Relaxed structures: ZnTiN2

Biaxial strain was applied to ZnTiN2 in the (001) plane. Positive strain is tensile. The atoms and the rest of the lattice relaxed, so that the only stress is the imposed one.

ZnTiN2 (I-42d), relaxed in SG4 (VASP):
{"group": "I-42d", "cell": {"a": 4.555, "c": 9.106}, "sites": [["N", "8d", 0.2277, 0.75, 0.625], ["Ti", "4b", 0, 0, 0.5], ["Zn", "4a", 0, 0, 0]]}

ZnTiN2 (I-42d), +1.5% biaxial strain in the (001) plane, relaxed in r2SCAN (VASP):
{"group": "I-42d", "cell": {"a": 4.652, "c": 8.965}, "sites": [["N", "8d", 0.2266, 0.75, 0.625], ["Ti", "4b", 0, 0, 0.5], ["Zn", "4a", 0, 0, 0]]}

ZnTiN2 (I-42d), +1.5% biaxial strain in the (001) plane, relaxed in PBEsol (Quantum ESPRESSO):
{"group": "I-42d", "cell": {"a": 4.621, "c": 8.924}, "sites": [["N", "8d", 0.2274, 0.75, 0.625], ["Ti", "4b", 0, 0, 0.5], ["Zn", "4a", 0, 0, 0]]}

ZnTiN2 (I-42d), +1.5% biaxial strain in the (001) plane, relaxed in SG4 (VASP):
{"group": "I-42d", "cell": {"a": 4.623, "c": 8.921}, "sites": [["N", "8d", 0.2269, 0.75, 0.625], ["Ti", "4b", 0, 0, 0.5], ["Zn", "4a", 0, 0, 0]]}

ZnTiN2 (I-42d), +3% biaxial strain in the (001) plane, relaxed in r2SCAN (VASP):
{"group": "I-42d", "cell": {"a": 4.72, "c": 8.783}, "sites": [["N", "8d", 0.2257, 0.75, 0.625], ["Ti", "4b", 0, 0, 0.5], ["Zn", "4a", 0, 0, 0]]}

ZnTiN2 (I-42d), +3% biaxial strain in the (001) plane, relaxed in PBEsol (Quantum ESPRESSO):
{"group": "I-42d", "cell": {"a": 4.689, "c": 8.735}, "sites": [["N", "8d", 0.2266, 0.75, 0.625], ["Ti", "4b", 0, 0, 0.5], ["Zn", "4a", 0, 0, 0]]}

ZnTiN2 (I-42d), +3% biaxial strain in the (001) plane, relaxed in SG4 (VASP):
{"group": "I-42d", "cell": {"a": 4.692, "c": 8.729}, "sites": [["N", "8d", 0.2262, 0.75, 0.625], ["Ti", "4b", 0, 0, 0.5], ["Zn", "4a", 0, 0, 0]]}

ZnTiN2 (I-42d), +4.5% biaxial strain in the (001) plane, relaxed in r2SCAN (VASP):
{"group": "I-42d", "cell": {"a": 4.789, "c": 8.589}, "sites": [["N", "8d", 0.225, 0.75, 0.625], ["Ti", "4b", 0, 0, 0.5], ["Zn", "4a", 0, 0, 0]]}

ZnTiN2 (I-42d), +4.5% biaxial strain in the (001) plane, relaxed in PBEsol (Quantum ESPRESSO):
{"group": "I-42d", "cell": {"a": 4.758, "c": 8.539}, "sites": [["N", "8d", 0.226, 0.75, 0.625], ["Ti", "4b", 0, 0, 0.5], ["Zn", "4a", 0, 0, 0]]}

ZnTiN2 (I-42d), +4.5% biaxial strain in the (001) plane, relaxed in SG4 (VASP):
{"group": "I-42d", "cell": {"a": 4.76, "c": 8.531}, "sites": [["N", "8d", 0.2256, 0.75, 0.625], ["Ti", "4b", 0, 0, 0.5], ["Zn", "4a", 0, 0, 0]]}

ZnTiN2 (I-42d), +4.5% biaxial strain in the (001) plane, other dimensions held, relaxed in r2SCAN (VASP):
{"group": "I-42d", "cell": {"a": 4.789, "c": 9.143}, "sites": [["N", "8d", 0.2201, 0.75, 0.625], ["Ti", "4b", 0, 0, 0.5], ["Zn", "4a", 0, 0, 0]]}

ZnTiN2 (I-42d), +4.5% biaxial strain in the (001) plane, other dimensions held, relaxed in PBEsol (Quantum ESPRESSO):
{"group": "I-42d", "cell": {"a": 4.758, "c": 9.106}, "sites": [["N", "8d", 0.2209, 0.75, 0.625], ["Ti", "4b", 0, 0, 0.5], ["Zn", "4a", 0, 0, 0]]}

ZnTiN2 (I-42d), +4.5% biaxial strain in the (001) plane, other dimensions held, relaxed in SG4 (VASP):
{"group": "I-42d", "cell": {"a": 4.76, "c": 9.106}, "sites": [["N", "8d", 0.2203, 0.75, 0.625], ["Ti", "4b", 0, 0, 0.5], ["Zn", "4a", 0, 0, 0]]}
